TiVGe2Si2 (F222)

The starting structure is that of TiSi2 (Fddd), with half of the Ti replaced by V and half of the Si replaced by Ge in one ordered arrangement.

Method
Structure relaxed by PBE in a DFT program. Relaxed separately: the machine-learned potential PET-MAD-S 1.6.

Computing times, on virtual CPUs of a shared Intel Xeon (Granite Rapids) server
Method | k-points | One run
PBE | 11×11×11 | 2.8 min on 2 CPUs
r2SCAN | 11×11×11 | 4.3 min on 1 CPU
PET-MAD-S 1.6 | n/a | under 1 s on 1 CPU
One run is the wall time to compute the 6-atom cell from scratch, at fixed geometry with those k-points, plus any analysis of its bands, orbitals and charges, which differs between methods.

The density of states is a broadened average over interpolated bands, and can be 20% or more from the value at the Fermi level itself.

Structure
The crystal is orthorhombic (F222). Its primitive cell in fractional coordinates:
a, b, c = 5.992, 4.931, 4.82 Å; α, β, γ = 75.81°, 52.93°, 51.26°
Si 0.8372 0.1628 0.8372
Si 0.1628 0.8372 0.1628
Ti 0.5 0.5 0.5
V 0.75 0.75 0.75
Ge 0.0853 0.4147 0.0853
Ge 0.4147 0.0853 0.4147

Stability
At 0 K, PET-MAD-S 1.6 finds no imaginary vibration in a supercell of 48 atoms.

Properties
Method | Formation energy (eV/atom) | Volume per atom (Å³) | Bulk modulus (GPa) | Density of states at E_F (states/eV per atom)
PBE | −0.367 | 14.44 | n/a | 0.37
PET-MAD-S 1.6 | −0.354 | 14.09 | 138 | n/a

It has no band gap in PBE, and the states at the Fermi level are mainly V d and Ti d.